Relaxed structures: Cs2TaBr6

In Cs2TaBr6, every Br atom was replaced by Cl or I. Each began in the structure of Cs2TaBr6, and the atoms and the lattice relaxed within its symmetry.

Cs2TaBr6 (P-3m1), relaxed in PBEsol (VASP):
{"group": "P-3m1", "cell": {"a": 7.443, "c": 6.26}, "sites": [["Br", "6i", 0.1623, 0.3246, 0.2335], ["Cs", "2d", "1/3", "2/3", 0.7511], ["Ta", "1a", 0, 0, 0]]}

Cs2TaBr6 (P-3m1), relaxed in MS-PBEl (VASP):
{"group": "P-3m1", "cell": {"a": 7.863, "c": 7.025}, "sites": [["Br", "6i", 0.1549, 0.3099, 0.2112], ["Cs", "2d", "1/3", "2/3", 0.7742], ["Ta", "1a", 0, 0, 0]]}

Cs2TaBr6 (P-3m1), relaxed in LDA (SIESTA):
{"group": "P-3m1", "cell": {"a": 7.24, "c": 5.981}, "sites": [["Br", "6i", 0.165, 0.33, 0.2432], ["Cs", "2d", "1/3", "2/3", 0.7525], ["Ta", "1a", 0, 0, 0]]}

Cs2TaCl6 (P-3m1), relaxed in r2SCAN (VASP):
{"group": "P-3m1", "cell": {"a": 7.224, "c": 6.014}, "sites": [["Cl", "6i", 0.1586, 0.3172, 0.228], ["Cs", "2d", "1/3", "2/3", 0.7338], ["Ta", "1a", 0, 0, 0]]}

Cs2TaCl6 (P-3m1), relaxed in PBEsol (VASP):
{"group": "P-3m1", "cell": {"a": 7.12, "c": 5.958}, "sites": [["Cl", "6i", 0.1599, 0.3199, 0.2289], ["Cs", "2d", "1/3", "2/3", 0.7393], ["Ta", "1a", 0, 0, 0]]}

Cs2TaCl6 (P-3m1), relaxed in MS-PBEl (VASP):
{"group": "P-3m1", "cell": {"a": 7.493, "c": 6.537}, "sites": [["Cl", "6i", 0.1531, 0.3063, 0.2116], ["Cs", "2d", "1/3", "2/3", 0.7529], ["Ta", "1a", 0, 0, 0]]}

Cs2TaCl6 (P-3m1), relaxed in LDA (SIESTA):
{"group": "P-3m1", "cell": {"a": 6.922, "c": 5.677}, "sites": [["Cl", "6i", 0.1629, 0.3259, 0.2387], ["Cs", "2d", "1/3", "2/3", 0.7419], ["Ta", "1a", 0, 0, 0]]}

Cs2TaI6 (P-3m1), relaxed in PBEsol (VASP):
{"group": "P-3m1", "cell": {"a": 7.953, "c": 6.675}, "sites": [["Cs", "2d", "1/3", "2/3", 0.7639], ["I", "6i", 0.164, 0.328, 0.2395], ["Ta", "1a", 0, 0, 0]]}

Cs2TaI6 (P-3m1), relaxed in MS-PBEl (VASP) (doubtful: it relaxed to a cell whose proportions differ from the given one's by over 8%):
{"group": "P-3m1", "cell": {"a": 8.448, "c": 7.832}, "sites": [["Cs", "2d", "1/3", "2/3", 0.8024], ["I", "6i", 0.156, 0.312, 0.2073], ["Ta", "1a", 0, 0, 0]]}

Cs2TaI6 (P-3m1), relaxed in LDA (SIESTA):
{"group": "P-3m1", "cell": {"a": 7.762, "c": 6.434}, "sites": [["Cs", "2d", "1/3", "2/3", 0.7664], ["I", "6i", 0.1663, 0.3326, 0.248], ["Ta", "1a", 0, 0, 0]]}

Cs2TaCl6 (P-3m1), held on the lattice of Cs2TaBr6, relaxed in r2SCAN (VASP):
{"group": "P-3m1", "cell": {"a": 7.581, "c": 6.365}, "sites": [["Cl", "6i", 0.1518, 0.3036, 0.2161], ["Cs", "2d", "1/3", "2/3", 0.7632], ["Ta", "1a", 0, 0, 0]]}

Cs2TaCl6 (P-3m1), held on the lattice of Cs2TaBr6, relaxed in PBEsol (VASP):
{"group": "P-3m1", "cell": {"a": 7.443, "c": 6.26}, "sites": [["Cl", "6i", 0.1536, 0.3073, 0.2182], ["Cs", "2d", "1/3", "2/3", 0.7702], ["Ta", "1a", 0, 0, 0]]}

Cs2TaCl6 (P-3m1), held on the lattice of Cs2TaBr6, relaxed in MS-PBEl (VASP):
{"group": "P-3m1", "cell": {"a": 7.866, "c": 7.025}, "sites": [["Cl", "6i", 0.1464, 0.2927, 0.197], ["Cs", "2d", "1/3", "2/3", 0.8004], ["Ta", "1a", 0, 0, 0]]}

Cs2TaCl6 (P-3m1), held on the lattice of Cs2TaBr6, relaxed in LDA (SIESTA):
{"group": "P-3m1", "cell": {"a": 7.24, "c": 5.981}, "sites": [["Cl", "6i", 0.1569, 0.3138, 0.2271], ["Cs", "2d", "1/3", "2/3", 0.755], ["Ta", "1a", 0, 0, 0]]}
